Relaxed structures: Sr2NiMoO6

In Sr2NiMoO6, every Sr atom was replaced by Ca, Ba or Pb. Each began in the structure of Sr2NiMoO6, and the atoms and the lattice relaxed within its symmetry.

Ba2NiMoO6 (Fm-3m), held on the lattice of Sr2NiMoO6, spin-polarized, relaxed in PBEsol (Quantum ESPRESSO):
{"group": "Fm-3m", "cell": {"a": 7.805}, "sites": [["Ba", "8c", 0.25, 0.25, 0.25], ["Mo", "4b", 0, 0, 0.5], ["Ni", "4a", 0, 0, 0], ["O", "24e", 0, 0, 0.256]]}
